Relaxed structures: TiAl

In TiAl, one Ti atom in 16 was replaced by Cr, Cu or Ru. All runs used one cell of 32 atoms, in which the atoms and the lattice relaxed.

Cr substituting for Ti in TiAl (P4/mmm), 1 in 16, relaxed in r2SCAN:
{"group": "I4/mmm", "cell": {"a": 11.182, "c": 8.109}, "sites": [["Al", "16k", 0.125, 0.375, 0.25], ["Al", "16m", 0.1231, 0.1231, 0.2479], ["Cr", "2a", 0, 0, 0], ["Ti", "2b", 0, 0, 0.5], ["Ti", "4c", 0, 0.5, 0], ["Ti", "8h", 0.2498, 0.2498, 0.5], ["Ti", "8i", 0, 0.2436, 0], ["Ti", "8j", 0, 0.2478, 0.5]]}

Cr substituting for Ti in TiAl (P4/mmm), 1 in 16, relaxed in PBEsol:
{"group": "I4/mmm", "cell": {"a": 11.115, "c": 8.065}, "sites": [["Al", "16k", 0.125, 0.375, 0.25], ["Al", "16m", 0.1231, 0.1231, 0.2475], ["Cr", "2a", 0, 0, 0], ["Ti", "2b", 0, 0, 0.5], ["Ti", "4c", 0, 0.5, 0], ["Ti", "8h", 0.2497, 0.2497, 0.5], ["Ti", "8i", 0, 0.2437, 0], ["Ti", "8j", 0, 0.2474, 0.5]]}

Cr substituting for Ti in TiAl (P4/mmm), 1 in 16, relaxed in HSE06:
{"group": "I4/mmm", "cell": {"a": 11.173, "c": 8.109}, "sites": [["Al", "16k", 0.125, 0.375, 0.25], ["Al", "16m", 0.1233, 0.1233, 0.2484], ["Cr", "2a", 0, 0, 0], ["Ti", "2b", 0, 0, 0.5], ["Ti", "4c", 0, 0.5, 0], ["Ti", "8h", 0.25, 0.25, 0], ["Ti", "8i", 0, 0.2432, 0], ["Ti", "8j", 0, 0.2476, 0.5]]}

Cu substituting for Ti in TiAl (P4/mmm), 1 in 16, relaxed in r2SCAN:
{"group": "I4/mmm", "cell": {"a": 11.238, "c": 8.067}, "sites": [["Al", "16k", 0.1249, 0.3751, 0.25], ["Al", "16m", 0.124, 0.124, 0.248], ["Cu", "2a", 0, 0, 0], ["Ti", "2b", 0, 0, 0.5], ["Ti", "4c", 0, 0.5, 0], ["Ti", "8h", 0.2491, 0.2491, 0], ["Ti", "8i", 0, 0.2461, 0], ["Ti", "8j", 0, 0.2457, 0.5]]}

Cu substituting for Ti in TiAl (P4/mmm), 1 in 16, relaxed in PBEsol:
{"group": "I4/mmm", "cell": {"a": 11.171, "c": 8.027}, "sites": [["Al", "16k", 0.1249, 0.3751, 0.25], ["Al", "16m", 0.1239, 0.1239, 0.2476], ["Cu", "2a", 0, 0, 0], ["Ti", "2b", 0, 0, 0.5], ["Ti", "4c", 0, 0.5, 0], ["Ti", "8h", 0.2492, 0.2492, 0], ["Ti", "8i", 0, 0.2462, 0], ["Ti", "8j", 0, 0.2454, 0.5]]}

Cu substituting for Ti in TiAl (P4/mmm), 1 in 16, relaxed in HSE06:
{"group": "I4/mmm", "cell": {"a": 11.237, "c": 8.066}, "sites": [["Al", "16k", 0.1247, 0.3753, 0.25], ["Al", "16m", 0.1247, 0.1247, 0.2493], ["Cu", "2a", 0, 0, 0], ["Ti", "2b", 0, 0, 0.5], ["Ti", "4c", 0, 0.5, 0], ["Ti", "8h", 0.2486, 0.2486, 0], ["Ti", "8i", 0, 0.2469, 0], ["Ti", "8j", 0, 0.2457, 0.5]]}

Ru substituting for Ti in TiAl (P4/mmm), 1 in 16, relaxed in r2SCAN:
{"group": "I4/mmm", "cell": {"a": 11.192, "c": 8.106}, "sites": [["Al", "16k", 0.1249, 0.3751, 0.25], ["Al", "16m", 0.1231, 0.1231, 0.2477], ["Ru", "2a", 0, 0, 0], ["Ti", "2b", 0, 0, 0.5], ["Ti", "4c", 0, 0.5, 0], ["Ti", "8h", 0.2499, 0.2499, 0.5], ["Ti", "8i", 0, 0.2465, 0], ["Ti", "8j", 0, 0.2461, 0.5]]}

Ru substituting for Ti in TiAl (P4/mmm), 1 in 16, relaxed in PBEsol:
{"group": "I4/mmm", "cell": {"a": 11.123, "c": 8.07}, "sites": [["Al", "16k", 0.125, 0.375, 0.25], ["Al", "16m", 0.1232, 0.1232, 0.2473], ["Ru", "2a", 0, 0, 0], ["Ti", "2b", 0, 0, 0.5], ["Ti", "4c", 0, 0.5, 0], ["Ti", "8h", 0.2498, 0.2498, 0.5], ["Ti", "8i", 0, 0.2466, 0], ["Ti", "8j", 0, 0.2458, 0.5]]}

Ru substituting for Ti in TiAl (P4/mmm), 1 in 16, relaxed in HSE06:
{"group": "I4/mmm", "cell": {"a": 11.186, "c": 8.095}, "sites": [["Al", "16k", 0.1249, 0.3751, 0.25], ["Al", "16m", 0.123, 0.123, 0.2483], ["Ru", "2a", 0, 0, 0], ["Ti", "2b", 0, 0, 0.5], ["Ti", "4c", 0, 0.5, 0], ["Ti", "8h", 0.25, 0.25, 0], ["Ti", "8i", 0, 0.2464, 0], ["Ti", "8j", 0, 0.2458, 0.5]]}
